Relaxed structures: CoNiCu4Al4

A uniaxial stress strained CoNiCu4Al4 along [001]. Positive strain is tensile. Indices refer to the conventional cell of the ordered crystal (Cm). The atoms and the rest of the lattice relaxed, so that the only stress is the imposed one.

CoNiCu4Al4 (Cm), relaxed in PBEsol (VASP):
{"group": "Cm", "cell": {"a": 11.57, "b": 4.006, "c": 6.645, "beta": 123.23}, "sites": [["Al", "2a", 0.135, 0.5, 0.238], ["Al", "2a", 0.165, 0, 0.8709], ["Al", "2a", 0.3874, 0, 0.7602], ["Al", "2a", 0.4879, 0, 0.4607], ["Co", "2a", 0.4088, 0.5, 0.5637], ["Cu", "2a", 0.0994, 0, 0.4457], ["Cu", "2a", 0.2431, 0.5, 0.7109], ["Cu", "2a", 0.2557, 0, 0.3003], ["Cu", "2a", 0.4953, 0.5, 0.0071], ["Ni", "2a", 0.3224, 0.5, 0.1425]]}

CoNiCu4Al4 (Cm), -1% uniaxial strain along [001], relaxed in r2SCAN (VASP):
{"group": "Cm", "cell": {"a": 11.579, "b": 4.014, "c": 6.602, "beta": 122.81}, "sites": [["Al", "2a", 0.01, 0.5, 0.531], ["Al", "2a", 0.114, 0.5, 0.2382], ["Al", "2a", 0.3358, 0.5, 0.1309], ["Al", "2a", 0.3651, 0, 0.763], ["Co", "2a", 0.091, 0, 0.437], ["Cu", "2a", 0.004, 0, 0.9939], ["Cu", "2a", 0.2433, 0.5, 0.6995], ["Cu", "2a", 0.2567, 0, 0.2909], ["Cu", "2a", 0.4015, 0.5, 0.556], ["Ni", "2a", 0.1786, 0, 0.8597]]}

CoNiCu4Al4 (Cm), -1% uniaxial strain along [001], relaxed in PBEsol (VASP):
{"group": "Cm", "cell": {"a": 11.57, "b": 4.009, "c": 6.579, "beta": 122.77}, "sites": [["Al", "2a", 0.1356, 0.5, 0.2349], ["Al", "2a", 0.1644, 0, 0.8716], ["Al", "2a", 0.387, 0, 0.7633], ["Al", "2a", 0.4874, 0, 0.4582], ["Co", "2a", 0.4093, 0.5, 0.5642], ["Cu", "2a", 0.0993, 0, 0.4464], ["Cu", "2a", 0.2425, 0.5, 0.7086], ["Cu", "2a", 0.2566, 0, 0.3034], ["Cu", "2a", 0.4953, 0.5, 0.0078], ["Ni", "2a", 0.3225, 0.5, 0.1416]]}

CoNiCu4Al4 (Cm), -0.5% uniaxial strain along [001], relaxed in r2SCAN (VASP):
{"group": "Cm", "cell": {"a": 11.579, "b": 4.012, "c": 6.635, "beta": 123.05}, "sites": [["Al", "2a", 0.0098, 0.5, 0.5299], ["Al", "2a", 0.1139, 0.5, 0.2398], ["Al", "2a", 0.3356, 0.5, 0.1313], ["Al", "2a", 0.3653, 0, 0.7614], ["Co", "2a", 0.0912, 0, 0.4371], ["Cu", "2a", 0.0039, 0, 0.9942], ["Cu", "2a", 0.2437, 0.5, 0.701], ["Cu", "2a", 0.2564, 0, 0.2896], ["Cu", "2a", 0.4015, 0.5, 0.5564], ["Ni", "2a", 0.1787, 0, 0.8592]]}

CoNiCu4Al4 (Cm), -0.5% uniaxial strain along [001], relaxed in PBEsol (VASP):
{"group": "Cm", "cell": {"a": 11.569, "b": 4.008, "c": 6.612, "beta": 123.0}, "sites": [["Al", "2a", 0.1353, 0.5, 0.2365], ["Al", "2a", 0.1647, 0, 0.8712], ["Al", "2a", 0.3872, 0, 0.7617], ["Al", "2a", 0.4876, 0, 0.4595], ["Co", "2a", 0.4091, 0.5, 0.5639], ["Cu", "2a", 0.0994, 0, 0.446], ["Cu", "2a", 0.2428, 0.5, 0.7098], ["Cu", "2a", 0.2562, 0, 0.3018], ["Cu", "2a", 0.4953, 0.5, 0.0074], ["Ni", "2a", 0.3225, 0.5, 0.1421]]}

CoNiCu4Al4 (Cm), +0.5% uniaxial strain along [001], relaxed in r2SCAN (VASP):
{"group": "Cm", "cell": {"a": 11.589, "b": 4.006, "c": 6.702, "beta": 123.5}, "sites": [["Al", "2a", 0.1342, 0.5, 0.2415], ["Al", "2a", 0.1648, 0, 0.868], ["Al", "2a", 0.3864, 0, 0.7574], ["Al", "2a", 0.4906, 0, 0.472], ["Co", "2a", 0.4083, 0.5, 0.5624], ["Cu", "2a", 0.0985, 0, 0.4429], ["Cu", "2a", 0.2441, 0.5, 0.7126], ["Cu", "2a", 0.2555, 0, 0.2962], ["Cu", "2a", 0.4962, 0.5, 0.0052], ["Ni", "2a", 0.3213, 0.5, 0.1418]]}

CoNiCu4Al4 (Cm), +0.5% uniaxial strain along [001], relaxed in PBEsol (VASP):
{"group": "Cm", "cell": {"a": 11.573, "b": 4.003, "c": 6.678, "beta": 123.46}, "sites": [["Al", "2a", 0.1347, 0.5, 0.2393], ["Al", "2a", 0.1652, 0, 0.8707], ["Al", "2a", 0.3875, 0, 0.7588], ["Al", "2a", 0.488, 0, 0.4616], ["Co", "2a", 0.4086, 0.5, 0.5634], ["Cu", "2a", 0.0995, 0, 0.4454], ["Cu", "2a", 0.2433, 0.5, 0.7119], ["Cu", "2a", 0.2553, 0, 0.299], ["Cu", "2a", 0.4953, 0.5, 0.0068], ["Ni", "2a", 0.3224, 0.5, 0.143]]}

CoNiCu4Al4 (Cm), +1% uniaxial strain along [001], relaxed in r2SCAN (VASP):
{"group": "Cm", "cell": {"a": 11.597, "b": 4.003, "c": 6.735, "beta": 123.73}, "sites": [["Al", "2a", 0.134, 0.5, 0.2428], ["Al", "2a", 0.165, 0, 0.8677], ["Al", "2a", 0.3865, 0, 0.7561], ["Al", "2a", 0.4907, 0, 0.4728], ["Co", "2a", 0.4081, 0.5, 0.5623], ["Cu", "2a", 0.0986, 0, 0.4426], ["Cu", "2a", 0.2444, 0.5, 0.7135], ["Cu", "2a", 0.2552, 0, 0.2951], ["Cu", "2a", 0.4963, 0.5, 0.0049], ["Ni", "2a", 0.3213, 0.5, 0.1422]]}

CoNiCu4Al4 (Cm), +1% uniaxial strain along [001], relaxed in PBEsol (VASP):
{"group": "Cm", "cell": {"a": 11.578, "b": 4.0, "c": 6.712, "beta": 123.68}, "sites": [["Al", "2a", 0.0118, 0.5, 0.5375], ["Al", "2a", 0.1123, 0.5, 0.2425], ["Al", "2a", 0.3345, 0.5, 0.1295], ["Al", "2a", 0.3656, 0, 0.7594], ["Co", "2a", 0.0916, 0, 0.4368], ["Cu", "2a", 0.0047, 0, 0.9935], ["Cu", "2a", 0.2451, 0.5, 0.7022], ["Cu", "2a", 0.2564, 0, 0.2872], ["Cu", "2a", 0.4004, 0.5, 0.5548], ["Ni", "2a", 0.1776, 0, 0.8566]]}

CoNiCu4Al4 (Cm), +1% uniaxial strain along [001], other dimensions held, relaxed in r2SCAN (VASP):
{"group": "Cm", "cell": {"a": 11.619, "b": 4.01, "c": 6.735, "beta": 123.54}, "sites": [["Al", "2a", 0.1342, 0.5, 0.2425], ["Al", "2a", 0.1647, 0, 0.8676], ["Al", "2a", 0.3864, 0, 0.7564], ["Al", "2a", 0.4907, 0, 0.4727], ["Co", "2a", 0.4082, 0.5, 0.5623], ["Cu", "2a", 0.0985, 0, 0.4425], ["Cu", "2a", 0.2443, 0.5, 0.7133], ["Cu", "2a", 0.2554, 0, 0.2955], ["Cu", "2a", 0.4963, 0.5, 0.0049], ["Ni", "2a", 0.3212, 0.5, 0.1421]]}

CoNiCu4Al4 (Cm), +1% uniaxial strain along [001], other dimensions held, relaxed in PBEsol (VASP):
{"group": "Cm", "cell": {"a": 11.604, "b": 4.006, "c": 6.712, "beta": 123.49}, "sites": [["Al", "2a", 0.1347, 0.5, 0.2403], ["Al", "2a", 0.1651, 0, 0.8703], ["Al", "2a", 0.3876, 0, 0.7578], ["Al", "2a", 0.4881, 0, 0.4624], ["Co", "2a", 0.4084, 0.5, 0.5633], ["Cu", "2a", 0.0996, 0, 0.4451], ["Cu", "2a", 0.2436, 0.5, 0.7127], ["Cu", "2a", 0.2551, 0, 0.2981], ["Cu", "2a", 0.4954, 0.5, 0.0066], ["Ni", "2a", 0.3224, 0.5, 0.1434]]}
